Relaxed structures: FeNiSbBr

In FeNiSbBr, every Br atom was replaced by Cl or I. Each began in the structure of FeNiSbBr, and the atoms and the lattice relaxed within its symmetry.

FeNiSbI (P3m1), held on the lattice of FeNiSbBr, spin-polarized, relaxed in PBEsol (VASP):
{"group": "P3m1", "cell": {"a": 3.859, "c": 5.374}, "sites": [["Fe", "1a", 0, 0, 0.0081], ["I", "1c", "2/3", "1/3", 0.7629], ["Ni", "1a", 0, 0, 0.4869], ["Sb", "1b", "1/3", "2/3", 0.2421]]}
